Relaxed structures: Li8SiGeO8

A uniaxial stress strained Li8SiGeO8 along [010]. Positive strain is tensile. Indices refer to the conventional cell of the ordered crystal (Amm2). The atoms and the rest of the lattice relaxed, so that the only stress is the imposed one.

Li8SiGeO8 (Amm2), -1.6% uniaxial strain along [010], relaxed in PBEsol (VASP):
{"group": "Amm2", "cell": {"a": 5.989, "b": 7.545, "c": 7.334}, "sites": [["Ge", "2b", 0.5, 0, 0.6615], ["Li", "4d", 0, 0.1508, 0.7234], ["Li", "4e", 0.5, 0.1491, 0.2732], ["Li", "8f", 0.2437, 0.1621, 0.001], ["O", "4c", 0.2289, 0, 0.2092], ["O", "4c", 0.2545, 0, 0.7977], ["O", "4d", 0, 0.1845, 0.4578], ["O", "4e", 0.5, 0.1996, 0.537], ["Si", "2a", 0, 0, 0.3379]]}

Li8SiGeO8 (Amm2), -0.8% uniaxial strain along [010], relaxed in PBEsol (VASP):
{"group": "Amm2", "cell": {"a": 5.975, "b": 7.606, "c": 7.321}, "sites": [["Ge", "2b", 0.5, 0, 0.6618], ["Li", "4d", 0, 0.1501, 0.7231], ["Li", "4e", 0.5, 0.1486, 0.2734], ["Li", "8f", 0.2437, 0.1622, 0.001], ["O", "4c", 0.2295, 0, 0.2087], ["O", "4c", 0.254, 0, 0.7982], ["O", "4d", 0, 0.1836, 0.4571], ["O", "4e", 0.5, 0.1988, 0.5378], ["Si", "2a", 0, 0, 0.3375]]}

Li8SiGeO8 (Amm2), +0.8% uniaxial strain along [010], relaxed in PBEsol (VASP):
{"group": "Amm2", "cell": {"a": 5.949, "b": 7.729, "c": 7.297}, "sites": [["Ge", "2b", 0.5, 0, 0.6623], ["Li", "4d", 0, 0.1487, 0.7224], ["Li", "4e", 0.5, 0.1475, 0.2739], ["Li", "8f", 0.2438, 0.1625, 0.001], ["O", "4c", 0.2307, 0, 0.2077], ["O", "4c", 0.253, 0, 0.7993], ["O", "4d", 0, 0.182, 0.4556], ["O", "4e", 0.5, 0.1972, 0.5396], ["Si", "2a", 0, 0, 0.3367]]}

Li8SiGeO8 (Amm2), +1.6% uniaxial strain along [010], relaxed in PBEsol (VASP):
{"group": "Amm2", "cell": {"a": 5.937, "b": 7.79, "c": 7.286}, "sites": [["Ge", "2b", 0.5, 0, 0.6626], ["Li", "4d", 0, 0.148, 0.722], ["Li", "4e", 0.5, 0.1469, 0.2742], ["Li", "8f", 0.2438, 0.1626, 0.001], ["O", "4c", 0.2313, 0, 0.2072], ["O", "4c", 0.2525, 0, 0.7998], ["O", "4d", 0, 0.1811, 0.4549], ["O", "4e", 0.5, 0.1964, 0.5405], ["Si", "2a", 0, 0, 0.3363]]}

Li8SiGeO8 (Amm2), +1.6% uniaxial strain along [010], other dimensions held, relaxed in PBEsol (VASP):
{"group": "Amm2", "cell": {"a": 5.962, "b": 7.79, "c": 7.309}, "sites": [["Ge", "2b", 0.5, 0, 0.6628], ["Li", "4d", 0, 0.1479, 0.7218], ["Li", "4e", 0.5, 0.147, 0.2744], ["Li", "8f", 0.2438, 0.1629, 0.001], ["O", "4c", 0.2306, 0, 0.2074], ["O", "4c", 0.2531, 0, 0.7996], ["O", "4d", 0, 0.1811, 0.4547], ["O", "4e", 0.5, 0.1963, 0.5407], ["Si", "2a", 0, 0, 0.3361]]}
